Relaxed structures: CuAlSeTe

In CuAlSeTe, a fraction x of the Te atoms was replaced by S. Every composition used one cell of 8 atoms with 2 of these sites, and the atoms and the lattice relaxed.

CuAlSeTe (Cc), relaxed in PBEsol (VASP):
{"group": "Cc", "cell": {"a": 8.173, "b": 8.17, "c": 7.008, "beta": 124.91}, "sites": [["Al", "4a", 0.4754, 0.113, 0.0006], ["Cu", "4a", 0.0012, 0.1378, 0.9998], ["Se", "4a", 0.3595, 0.127, 0.2508], ["Te", "4a", 0.3668, 0.3802, 0.7496]]}

CuAlSeTe (Cc), relaxed in MS0 (VASP):
{"group": "Cc", "cell": {"a": 8.185, "b": 8.184, "c": 7.023, "beta": 124.86}, "sites": [["Al", "4a", 0.4754, 0.1123, 0.0001], ["Cu", "4a", 0.4996, 0.3679, 0.5005], ["Se", "4a", 0.3615, 0.1269, 0.2514], ["Te", "4a", 0.3664, 0.3791, 0.7488]]}

Cu2Al2Se2TeS (P1), relaxed in PBEsol (VASP):
8
Lattice="3.9594 -3.9595 -0.0413 3.9514 3.9515 0.0056 -3.9155 0.0367 5.5724" pbc="T T T"
Se 4.079 -1.036 1.364
Te 0.04 -0.947 1.381
Al 2.175 -1.04 2.839
Cu 1.974 3.092 2.928
S -1.827 1.024 4.18
Se 2.102 1 4.159
Cu 0.247 -2.849 5.391
Al 0.071 0.911 5.482

Cu2Al2Se2TeS (P1), relaxed in MS0 (VASP):
8
Lattice="3.9727 -3.9692 -0.0411 3.9727 3.9692 0.0075 -3.9311 0.034 5.5875" pbc="T T T"
Se 4.086 -1.014 1.375
Te 0.057 -0.947 1.381
Al 2.186 -1.047 2.853
Cu 2.022 3.087 2.898
S -1.82 1.036 4.197
Se 2.094 0.989 4.172
Cu 0.215 -2.856 5.431
Al 0.069 0.923 5.501

CuAlSeS (Cc), relaxed in r2SCAN (VASP):
{"group": "Cc", "cell": {"a": 7.695, "b": 7.697, "c": 6.58, "beta": 125.28}, "sites": [["Al", "4a", 0.2528, 0.1189, 0.0001], ["Cu", "4a", 0.2738, 0.3592, 0.5005], ["S", "4a", 0.1379, 0.1195, 0.2497], ["Se", "4a", 0.1334, 0.3754, 0.7505]]}

CuAlSeS (Cc), relaxed in PBEsol (VASP):
{"group": "Cc", "cell": {"a": 7.646, "b": 7.646, "c": 6.565, "beta": 125.14}, "sites": [["Al", "4a", 0.2475, 0.1187, 0.9998], ["Cu", "4a", 0.2262, 0.3596, 0.4996], ["S", "4a", 0.3646, 0.1223, 0.75], ["Se", "4a", 0.3639, 0.378, 0.2497]]}

CuAlSeS (Cc), relaxed in MS0 (VASP):
{"group": "Cc", "cell": {"a": 7.692, "b": 7.686, "c": 6.588, "beta": 125.17}, "sites": [["Al", "4a", 0.2472, 0.1177, 0.9994], ["Cu", "4a", 0.2273, 0.3645, 0.4999], ["S", "4a", 0.3616, 0.1209, 0.7493], ["Se", "4a", 0.3661, 0.3745, 0.2505]]}
